Relaxed structures: Ba6Au2Al

One point defect at a time was put into Ba6Au2Al: Ba vacancy (9-fold site); Au interstitial. The perfect cell has 27 atoms. Its lattice was held, and the atoms relaxed.

Ba6Au2Al (Fmmm), relaxed in PBEsol:
{"group": "Fmmm", "cell": {"a": 5.695, "b": 14.849, "c": 16.989}, "sites": [["Al", "4a", 0, 0, 0], ["Au", "8i", 0, 0, 0.3426], ["Ba", "8h", 0, 0.1306, 0.5], ["Ba", "16m", 0, 0.1228, 0.1711]]}

A neutral Ba vacancy (9-fold site) in Ba6Au2Al (Fmmm), 27-atom cell, relaxed in r2SCAN:
26
Lattice="0 7.7002 8.6854 0 -7.7002 8.6854 8.7442 7.7002 0" pbc="T T T"
Ba 0 -0.694 2.992
Ba 2.782 1.806 5.615
Ba 5.962 9.506 5.615
Ba 2.927 -1.948 5.734
Ba 5.817 5.753 5.734
Au 5.842 -0.015 5.927
Au 2.902 7.685 5.927
Au 0 -0.1 6.22
Ba 5.855 -2.016 8.691
Al 2.912 -0.026 8.7
Ba 2.889 5.684 8.691
Al 5.833 7.674 8.7
Ba 0 -2.059 8.762
Ba 5.877 1.91 8.751
Ba 0 1.951 8.755
Ba 2.867 9.611 8.751
Au 0 -0.04 11.446
Au 5.481 -0.095 11.454
Au 3.263 7.605 11.454
Ba 2.846 -1.94 11.649
Ba 5.899 5.76 11.649
Ba 2.853 1.863 11.655
Ba 5.891 9.564 11.655
Ba 0 -1.901 14.326
Ba 0 1.9 14.317
Al 0 -0.027 17.047

A neutral Ba vacancy (9-fold site) in Ba6Au2Al (Fmmm), 27-atom cell, relaxed in PBEsol:
26
Lattice="0 7.4243 8.4945 0 -7.4243 8.4945 8.5425 7.4243 0" pbc="T T T"
Ba 0 -0.69 2.937
Ba 2.721 1.76 5.486
Ba 5.822 9.185 5.486
Ba 2.873 -1.905 5.606
Ba 5.67 5.52 5.606
Au 5.721 -0.005 5.837
Au 2.821 7.419 5.837
Au 0 -0.108 6.13
Ba 5.721 -1.98 8.501
Al 2.829 -0.031 8.51
Ba 2.821 5.445 8.501
Al 5.713 7.394 8.51
Ba 0 -2.067 8.58
Ba 0 1.944 8.565
Ba 5.73 1.89 8.559
Ba 2.813 9.314 8.559
Au 5.343 -0.088 11.17
Au 0 -0.04 11.15
Au 3.199 7.336 11.17
Ba 2.773 -1.91 11.402
Ba 2.781 1.829 11.405
Ba 5.77 5.514 11.402
Ba 5.761 9.254 11.405
Ba 0 -1.862 13.991
Ba 0 1.884 13.981
Al 0 -0.006 16.655

A neutral Au interstitial in Ba6Au2Al (Fmmm), 27-atom cell, relaxed in r2SCAN:
{"group": "Fmm2", "cell": {"a": 17.371, "b": 17.488, "c": 15.4}, "sites": [["Al", "4a", 0, 0, 0.6729], ["Al", "8c", 0, 0.167, 0.1731], ["Au", "4a", 0, 0, 0.502], ["Au", "8d", 0.1603, 0, 0.1724], ["Au", "16e", 0.1598, 0.1673, 0.6735], ["Ba", "4a", 0, 0, 0.0427], ["Ba", "4a", 0, 0, 0.2919], ["Ba", "8c", 0, 0.1659, 0.7994], ["Ba", "8c", 0, 0.1747, 0.5419], ["Ba", "8d", 0.1694, 0, 0.7948], ["Ba", "8d", 0.1756, 0, 0.5524], ["Ba", "16e", 0.1699, 0.1665, 0.2955], ["Ba", "16e", 0.1709, 0.167, 0.0533]]}

A neutral Au interstitial in Ba6Au2Al (Fmmm), 27-atom cell, relaxed in PBEsol:
{"group": "Fmm2", "cell": {"a": 16.989, "b": 17.085, "c": 14.849}, "sites": [["Al", "4a", 0, 0, 0.675], ["Al", "8c", 0, 0.1672, 0.1718], ["Au", "4a", 0, 0, 0.4994], ["Au", "8d", 0.159, 0, 0.1705], ["Au", "16e", 0.1578, 0.1673, 0.6747], ["Ba", "4a", 0, 0, 0.038], ["Ba", "4a", 0, 0, 0.2891], ["Ba", "8c", 0, 0.1662, 0.8038], ["Ba", "8c", 0, 0.1749, 0.54], ["Ba", "8d", 0.1702, 0, 0.798], ["Ba", "8d", 0.1764, 0, 0.5516], ["Ba", "16e", 0.17, 0.1659, 0.2975], ["Ba", "16e", 0.1717, 0.1675, 0.0512]]}
